Tetragonal BaSrHfNbO6 from first principles

This crystal was modelled from BaSrHfNbO6 (F-43m) by rearranging the Sr and Ba atoms into a pattern of space group P42/mmc.

PBE: plane-wave DFT (VASP), gave the structure
MACE-MPA-0: machine-learned potential, relaxed for itself

Computing times, on virtual CPUs of a shared server
Method | k-points | One run
PBE (VASP) | 5×5×4 | 3.1 min on 4 CPUs
MACE-MPA-0 | n/a | under 1 s on 1 CPU
One run is the wall time to compute the 20-atom cell from scratch, at fixed geometry with those k-points, plus any analysis of its bands, orbitals and charges, which differs between methods.

The density of states is a broadened average over interpolated bands, and can be 20% or more from the value at the Fermi level itself. The k-mesh alone can make changes of about 3% in the density of states, so its trend here is hardly resolved.

The crystal is tetragonal (P42/mmc). Its primitive cell in extended XYZ format, in Å:
20
Lattice="0 -4.1271 -4.1271 0 -4.1271 4.1271 -8.2542 0 0" pbc="T T T"
O -6.167 0 0
O -2.04 -4.127 0
O -2.088 0 0
O -6.215 -4.127 0
O -4.127 -2.039 -0.027
O 0 -6.167 0.027
O -4.127 -6.215 0.027
O 0 -2.088 -0.027
O -4.127 -4.154 2.088
O 0 -4.1 -2.039
O -4.127 -4.1 -2.088
O 0 -4.154 2.039
Sr -6.191 -2.064 -2.064
Sr -2.064 -2.064 -2.064
Ba -2.064 -2.064 2.064
Ba -6.191 -2.064 2.064
Nb -4.127 0 0
Nb 0 -4.127 0
Hf 0 0 0
Hf -4.127 -4.127 0

At 0 K, MACE-MPA-0 finds it unstable, with imaginary vibration at the zone centre (down to 65i cm⁻¹).

Property | PBE | MACE-MPA-0
Formation energy (eV/atom) | −3.100 | −3.190
Volume per atom (Å³) | 14.06 | 14.29
Density of states within 0.4 eV of E_F (states/eV per atom) | 0.23 | n/a

It has no band gap in PBE, and the states at the Fermi level are mainly Nb d.